Relaxed structures: KO4Br

Films of KO4Br with (001) faces were cut to different thicknesses. Each has the bulk's composition, and bare surfaces. Indices refer to the conventional cell of the ordered crystal (I41/a). The in-plane lattice was held at the bulk's, and all atoms relaxed.

The (001) surface of KO4Br (I41/a), 6.5 Å film, relaxed in PBEsol (GPAW) (doubtful):
12
Lattice="5.5258 0 0 0 5.5258 0 0 0 18.1067" pbc="T T F"
O 2.598 0.605 6.469
O 0.165 4.921 6.469
Br 1.381 0 7.406
K 4.144 2.763 7.473
O 0.773 1.228 8.345
O 1.989 4.298 8.345
O 3.536 1.228 9.761
O 4.752 4.298 9.761
K 1.381 2.763 10.634
Br 4.144 0 10.701
O 5.361 0.605 11.637
O 2.928 4.921 11.637

The (001) surface of KO4Br (I41/a), 9.8 Å film, relaxed in PBEsol (GPAW) (doubtful):
18
Lattice="5.5258 0 0 0 5.5258 0 0 0 21.3569" pbc="T T F"
O 2.599 0.602 6.46
O 0.164 4.924 6.46
Br 1.381 0 7.397
K 4.144 2.763 7.451
O 0.777 1.228 8.339
O 1.986 4.298 8.339
O 3.566 1.238 9.746
O 4.722 4.288 9.746
Br 4.144 0 10.678
K 1.381 2.763 10.678
O 5.382 0.578 11.611
O 2.906 4.948 11.611
O 2.917 2.159 13.018
O 5.372 3.367 13.018
K 1.381 0 13.906
Br 4.144 2.763 13.96
O 4.747 1.545 14.897
O 3.542 3.98 14.897

The (001) surface of KO4Br (I41/a), 13.0 Å film, relaxed in PBEsol (GPAW) (doubtful):
24
Lattice="5.5258 0 0 0 5.5258 0 0 0 24.6072" pbc="T T F"
O 2.599 0.602 6.446
O 0.164 4.923 6.446
Br 1.381 0 7.384
K 4.144 2.763 7.438
O 0.777 1.228 8.326
O 1.985 4.298 8.326
O 3.57 1.24 9.736
O 4.719 4.286 9.736
Br 4.144 0 10.67
K 1.381 2.763 10.662
O 5.383 0.573 11.605
O 2.906 4.953 11.605
O 2.906 2.19 13.002
O 5.383 3.336 13.002
K 1.381 0 13.946
Br 4.144 2.763 13.937
O 4.719 1.523 14.871
O 3.57 4.003 14.871
O 1.985 1.535 16.281
O 0.777 3.991 16.281
K 4.144 0 17.169
Br 1.381 2.763 17.224
O 0.164 2.16 18.162
O 2.599 3.365 18.162
